Crystal record: Zr2Ru3PdSi2Ge (Amm2)

This crystal was built from Zr2Ru3NiSi3 (Amm2; itself made from ZrRuSi by substitution) by replacing 33.3% of the Si by Ge in an ordered pattern, then replacing Ni by Pd.

We optimised the atoms and lattice with plane-wave r2SCAN in our DFT code, keeping the symmetry. For comparison we relaxed it with the hybrid HSE06 (our DFT code), the machine-learned potential PET-OMat-S and the hybrid HSEsol (our DFT code).

Computing times, on virtual CPUs of a shared AMD EPYC server
Method | k-points | One run
r2SCAN (our DFT code) | 9×6×6 | 1.9 min on 1 CPU
r2SCAN (VASP) | 9×6×6 | not given
SCAN (VASP) | 9×6×6 | not given
HSE06 (our DFT code) | 9×6×6 | 1.7 min on 8 CPUs
HSEsol (our DFT code) | 9×6×6 | 74 s on 8 CPUs
PET-OMat-S | n/a | under 1 s on 1 CPU
One run is the wall time to compute the 9-atom cell from scratch, at fixed geometry with those k-points, plus any analysis of its bands, orbitals and charges, which differs between methods.

HSE06 tends to make a metal's bands too wide and its moments too large, so a GGA is often nearer to measurement. HSEsol tends to make a metal's bands too wide and its moments too large, so a GGA is often nearer to measurement. HSEsol is HSE06's screened hybrid on PBEsol in place of PBE. The density of states is a broadened average over interpolated bands, and can be 20% or more from the value at the Fermi level itself. A review of the runs doubts the density of states, as the average over energy may be far from the value at the Fermi level itself, and can even change the other way.

Property | r2SCAN | HSE06 | PET-OMat-S | HSEsol
Formation energy (eV/atom) | −0.716 | −0.828 | −0.689 | n/a
Volume per atom (Å³) | 15.47 | 15.29 | 15.67 | 14.98
Bulk modulus (GPa) | n/a | n/a | 186 | n/a
Density of states at E_F (states/eV per atom) | 0.61 | 0.45 | n/a | 0.44

It has no band gap in r2SCAN. It has none in HSE06 or HSEsol either.

At 0 K, PET-OMat-S finds it unstable, with imaginary vibration in a supercell of 72 atoms (down to 35i cm⁻¹).

The crystal is orthorhombic (Amm2). Its primitive cell in POSCAR format:
Zr2Ru3PdSi2Ge
1.0
3.872 0 0
0 5.4055 3.3258
0 -5.4055 3.3258
Ge Si Pd Zr Ru
1 2 1 2 3
Direct
0.5 0.9782 0.9782
0 0.3564 0.6624
0 0.6624 0.3564
0.5 0.5761 0.5761
0.5 0.4277 0.0104
0.5 0.0104 0.4277
0 0.0044 0.7395
0 0.7395 0.0044
0 0.2449 0.2449